Relaxed structures: Sr2Ag5Al3

In Sr2Ag5Al3, one Ag atom in 15 (site 4 of 4) was replaced by Li or Cd. All runs used one cell of 30 atoms, in which the atoms and the lattice relaxed.

Sr2Ag5Al3 (C222), relaxed in PBEsol:
{"group": "C222", "cell": {"a": 6.145, "b": 6.163, "c": 11.502}, "sites": [["Ag", "2a", 0, 0, 0], ["Ag", "2b", 0, 0.5, 0], ["Ag", "2c", 0, 0.5, 0.5], ["Ag", "4k", 0.25, 0.25, 0.8532], ["Al", "2d", 0, 0, 0.5], ["Al", "4k", 0.25, 0.25, 0.6322], ["Sr", "4k", 0.25, 0.25, 0.2478]]}

Sr2Ag5Al3 (C222), relaxed in r2SCAN:
{"group": "C222", "cell": {"a": 6.239, "b": 6.243, "c": 11.549}, "sites": [["Ag", "2a", 0, 0, 0], ["Ag", "2b", 0, 0.5, 0], ["Ag", "2c", 0, 0.5, 0.5], ["Ag", "4k", 0.25, 0.25, 0.8533], ["Al", "2d", 0, 0, 0.5], ["Al", "4k", 0.25, 0.25, 0.6302], ["Sr", "4k", 0.25, 0.25, 0.2506]]}

Sr2Ag5Al3 (C222), relaxed in HSE06:
{"group": "C222", "cell": {"a": 6.273, "b": 6.274, "c": 11.665}, "sites": [["Ag", "2a", 0, 0, 0], ["Ag", "2b", 0, 0.5, 0], ["Ag", "2c", 0, 0.5, 0.5], ["Ag", "4k", 0.25, 0.25, 0.8514], ["Al", "2d", 0, 0, 0.5], ["Al", "4k", 0.25, 0.25, 0.6292], ["Sr", "4k", 0.25, 0.25, 0.2547]]}

Sr2Ag5Al3 (started in C222), relaxed in HSE03:
{"group": "P-4m2", "cell": {"a": 4.441, "c": 11.66}, "sites": [["Ag", "1a", 0, 0, 0], ["Ag", "1b", 0.5, 0.5, 0], ["Ag", "1c", 0.5, 0.5, 0.5], ["Ag", "2g", 0, 0.5, 0.1487], ["Al", "1d", 0, 0, 0.5], ["Al", "2g", 0, 0.5, 0.3708], ["Sr", "2g", 0, 0.5, 0.7458]]}

Li substituting for Ag (site 4 of 4) in Sr2Ag5Al3 (C222), 1 in 15, relaxed in PBEsol:
30
Lattice="4.3516 4.3504 0 -8.7274 4.3747 0 0 0 11.4583" pbc="T T T"
Ag 2.172 4.354 1.624
Ag -6.531 4.354 1.682
Ag -2.205 4.379 1.682
Sr -0.004 2.179 2.774
Sr -4.366 2.19 2.864
Sr -4.369 6.543 2.864
Al -6.563 4.382 4.224
Al -2.173 4.352 4.224
Al 2.172 4.354 4.171
Al -0.028 0.093 5.728
Ag -2.115 2.165 5.728
Ag 2.107 2.193 5.728
Al 0.02 4.266 5.728
Al -4.368 4.367 5.715
Ag -2.192 6.542 5.714
Al 0.016 6.503 7.183
Al -4.4 6.581 7.183
Al -0.004 2.179 7.387
Sr -6.525 4.352 8.578
Sr -2.211 4.381 8.578
Sr 2.172 4.354 8.641
Ag -4.368 6.545 9.726
Ag -0.016 6.538 9.726
Li -0.004 2.179 10.143
Ag -2.23 2.216 11.45
Ag -4.368 4.367 11.426
Ag -6.506 6.518 11.45
Ag -2.192 6.542 11.428
Ag -0.041 4.404 11.451
Ag -4.343 8.679 11.451

Li substituting for Ag (site 4 of 4) in Sr2Ag5Al3 (C222), 1 in 15, relaxed in r2SCAN:
30
Lattice="4.4235 4.4185 0 -8.85 4.4214 0 0 0 11.4944" pbc="T T T"
Ag 2.211 4.419 1.641
Ag -6.624 4.408 1.681
Ag -2.227 4.433 1.681
Sr 0 2.21 2.816
Sr -4.429 2.213 2.906
Sr -4.422 6.628 2.906
Al 2.211 4.419 4.219
Al -6.65 4.432 4.254
Al -2.201 4.409 4.254
Al -0.02 0.085 5.743
Ag -2.141 2.199 5.749
Ag 2.14 2.22 5.749
Al 0.019 4.334 5.743
Al -4.425 4.42 5.726
Ag -2.214 6.63 5.726
Al 0.022 6.601 7.181
Al -4.449 6.659 7.181
Al 0 2.21 7.378
Sr -6.619 4.404 8.578
Sr -2.232 4.437 8.578
Sr 2.211 4.419 8.632
Ag -4.429 2.214 9.756
Ag -4.422 6.627 9.756
Li 0 2.21 10.184
Ag -2.262 2.235 11.486
Ag -4.425 4.42 11.465
Ag -0.027 4.47 11.49
Ag -6.589 6.606 11.486
Ag -2.214 6.63 11.464
Ag -4.401 8.79 11.49

Li substituting for Ag (site 4 of 4) in Sr2Ag5Al3 (C222), 1 in 15, relaxed in HSE06:
30
Lattice="4.4504 4.4473 0 -8.895 4.4415 0 0 0 11.6076" pbc="T T T"
Ag -6.66 4.432 1.715
Ag 2.226 4.446 1.691
Ag -2.233 4.455 1.715
Sr 0.001 2.223 2.896
Sr -4.45 2.222 2.984
Sr -4.443 6.665 2.984
Al -2.212 4.433 4.305
Al 2.226 4.446 4.286
Al -6.681 4.454 4.305
Al -0.013 0.09 5.804
Ag -2.14 2.218 5.808
Ag 2.142 2.228 5.808
Al -4.447 4.443 5.78
Al 0.015 4.355 5.804
Ag -2.221 6.667 5.781
Al 0.03 6.639 7.234
Al -4.473 6.695 7.234
Al 0.001 2.223 7.456
Sr -6.653 4.425 8.613
Sr -2.24 4.462 8.613
Sr 2.226 4.446 8.66
Ag -4.449 2.224 9.826
Ag -4.444 6.663 9.826
Li 0.001 2.223 10.257
Ag -2.273 2.239 11.6
Ag -4.447 4.443 11.575
Ag -0.016 4.496 11.601
Ag -6.62 6.648 11.6
Ag -2.221 6.667 11.573
Ag -4.427 8.838 11.601

Li substituting for Ag (site 4 of 4) in Sr2Ag5Al3 (C222), 1 in 15, relaxed in HSE03:
30
Lattice="4.4591 4.4554 0 -8.9101 4.4473 0 0 0 11.5895" pbc="T T T"
Ag -6.672 4.438 1.712
Ag -2.236 4.462 1.712
Ag 2.231 4.454 1.689
Sr 0.001 2.226 2.885
Sr -4.457 2.225 2.974
Sr -4.45 6.675 2.974
Al -2.215 4.44 4.3
Al -6.692 4.46 4.3
Al 2.231 4.454 4.282
Al -0.012 0.092 5.796
Ag -2.14 2.222 5.8
Ag 2.143 2.231 5.8
Al 0.015 4.36 5.796
Al -4.454 4.45 5.77
Ag -2.224 6.678 5.772
Al 0.033 6.649 7.219
Al -4.481 6.706 7.219
Al 0.001 2.226 7.447
Sr -6.664 4.431 8.605
Sr -2.244 4.47 8.605
Sr 2.231 4.454 8.653
Ag -4.457 2.227 9.808
Ag -4.451 6.673 9.808
Li 0.001 2.226 10.246
Ag -2.278 2.243 11.581
Ag -4.454 4.45 11.556
Ag -0.015 4.505 11.583
Ag -6.63 6.658 11.581
Ag -2.224 6.678 11.554
Ag -4.433 8.851 11.583

Cd substituting for Ag (site 4 of 4) in Sr2Ag5Al3 (C222), 1 in 15, relaxed in PBEsol:
30
Lattice="4.3784 4.3856 0 -8.8183 4.4472 0 0 0 11.3639" pbc="T T T"
Ag -2.401 2.324 0.019
Ag -0.13 4.597 0.017
Ag -6.438 6.53 0.019
Ag -4.33 8.641 0.017
Ag 2.179 4.396 1.517
Ag -6.574 4.389 1.731
Ag -2.265 4.464 1.731
Sr -0.01 2.203 2.683
Sr -4.417 2.237 2.904
Sr -4.421 6.617 2.904
Al 2.179 4.396 4.066
Al -2.179 4.376 4.258
Al -6.66 4.477 4.258
Al -0.09 0.091 5.684
Ag -2.134 2.136 5.678
Ag 2.114 2.27 5.678
Al 0.069 4.316 5.684
Al -4.419 4.427 5.671
Ag -2.23 6.619 5.662
Al -0.002 6.576 7.082
Al -4.459 6.663 7.082
Al -0.01 2.203 7.284
Sr -6.602 4.424 8.455
Sr -2.237 4.43 8.455
Sr 2.179 4.396 8.62
Ag -4.468 2.28 9.598
Ag -4.37 6.574 9.598
Cd -0.01 2.203 10.024
Ag -4.419 4.427 11.357
Ag -2.23 6.619 11.359

Cd substituting for Ag (site 4 of 4) in Sr2Ag5Al3 (C222), 1 in 15, relaxed in r2SCAN:
30
Lattice="4.4685 4.4672 0 -8.9548 4.485 0 0 0 11.3676" pbc="T T T"
Ag -2.435 2.335 0.015
Ag -0.1 4.669 0.017
Ag -6.526 6.623 0.015
Ag -4.392 8.756 0.017
Ag 2.231 4.47 1.539
Ag -6.68 4.441 1.718
Ag -2.281 4.517 1.718
Sr -0.003 2.237 2.731
Sr -4.487 2.254 2.937
Sr -4.474 6.704 2.937
Al 2.231 4.47 4.119
Al -2.213 4.438 4.275
Al -6.748 4.52 4.275
Al -0.07 0.082 5.683
Ag -2.159 2.17 5.685
Ag 2.153 2.303 5.685
Al 0.064 4.391 5.683
Al -4.48 4.479 5.666
Ag -2.246 6.713 5.664
Al -4.513 6.742 7.058
Al 0.021 6.683 7.058
Al -0.003 2.237 7.254
Sr -6.702 4.469 8.43
Sr -2.259 4.489 8.43
Sr 2.231 4.47 8.579
Ag -4.538 2.3 9.601
Ag -4.423 6.658 9.601
Cd -0.003 2.237 10.037
Ag -4.48 4.479 11.361
Ag -2.246 6.713 11.361

Cd substituting for Ag (site 4 of 4) in Sr2Ag5Al3 (C222), 1 in 15, relaxed in HSE06:
30
Lattice="4.4889 4.4857 0 -8.9898 4.4977 0 0 0 11.509" pbc="T T T"
Ag -2.428 2.337 0.015
Ag -0.092 4.67 0.016
Ag -6.566 6.651 0.015
Ag -4.413 8.803 0.016
Ag 2.242 4.488 1.595
Ag -6.708 4.457 1.758
Ag -2.286 4.531 1.758
Sr -0.002 2.245 2.823
Sr -4.501 2.259 3.008
Sr -4.493 6.729 3.008
Al 2.242 4.488 4.19
Al -6.769 4.531 4.332
Al -2.225 4.456 4.332
Al -4.497 4.494 5.738
Ag -2.252 6.737 5.736
Al -0.061 0.069 5.752
Ag -2.175 2.182 5.757
Ag 2.171 2.308 5.757
Al 0.057 4.42 5.752
Al 0.019 6.713 7.147
Al -4.524 6.76 7.147
Al -0.002 2.245 7.322
Sr -6.727 4.483 8.496
Sr -2.267 4.504 8.496
Sr 2.242 4.488 8.628
Ag -4.547 2.297 9.709
Ag -4.446 6.69 9.709
Cd -0.002 2.245 10.115
Ag -4.497 4.494 11.501
Ag -2.252 6.737 11.501

Cd substituting for Ag (site 4 of 4) in Sr2Ag5Al3 (C222), 1 in 15, relaxed in HSE03:
30
Lattice="4.4954 4.4926 0 -9.0056 4.5073 0 0 0 11.4936" pbc="T T T"
Ag -2.437 2.345 0.015
Ag -0.096 4.683 0.016
Ag -6.573 6.66 0.015
Ag -4.419 8.814 0.016
Ag 2.245 4.495 1.588
Ag -6.719 4.464 1.758
Ag -2.292 4.54 1.758
Sr -0.002 2.249 2.811
Sr -4.509 2.263 3.002
Sr -4.502 6.742 3.002
Al 2.245 4.495 4.182
Al -6.783 4.542 4.33
Al -2.228 4.463 4.33
Al -0.063 0.074 5.745
Ag -2.174 2.184 5.749
Ag 2.169 2.314 5.749
Al 0.059 4.424 5.745
Al -4.505 4.502 5.73
Ag -2.258 6.749 5.728
Al 0.021 6.723 7.131
Al -4.536 6.775 7.131
Al -0.002 2.249 7.316
Sr -6.74 4.492 8.487
Sr -2.271 4.513 8.487
Sr 2.245 4.495 8.625
Ag -4.557 2.304 9.691
Ag -4.454 6.701 9.691
Cd -0.002 2.249 10.11
Ag -4.505 4.502 11.486
Ag -2.258 6.749 11.485
